Relaxed structures: LiBaF3

In LiBaF3, a fraction x of the Li atoms was replaced by Ag. Every composition used one cell of 10 atoms with 2 of these sites, and the atoms and the lattice relaxed.

LiBaF3 (Pm-3m), relaxed in PW91 (GPAW):
{"group": "Pm-3m", "cell": {"a": 4.041}, "sites": [["Ba", "1a", 0, 0, 0], ["F", "3c", 0, 0.5, 0.5], ["Li", "1b", 0.5, 0.5, 0.5]]}

LiAgBa2F6 (Fm-3m), unstable to distortion according to a learned potential, relaxed in PW91 (GPAW):
{"group": "Fm-3m", "cell": {"a": 8.527}, "sites": [["Ag", "4b", 0, 0, 0.5], ["Ba", "8c", 0.25, 0.25, 0.25], ["F", "24e", 0, 0, 0.2292], ["Li", "4a", 0, 0, 0]]}

AgBaF3 (Pm-3m), relaxed in PBE (VASP):
{"group": "Pm-3m", "cell": {"a": 4.572}, "sites": [["Ag", "1b", 0.5, 0.5, 0.5], ["Ba", "1a", 0, 0, 0], ["F", "3c", 0, 0.5, 0.5]]}

AgBaF3 (Pm-3m), relaxed in PW91 (GPAW):
{"group": "Pm-3m", "cell": {"a": 4.571}, "sites": [["Ag", "1b", 0.5, 0.5, 0.5], ["Ba", "1a", 0, 0, 0], ["F", "3c", 0, 0.5, 0.5]]}
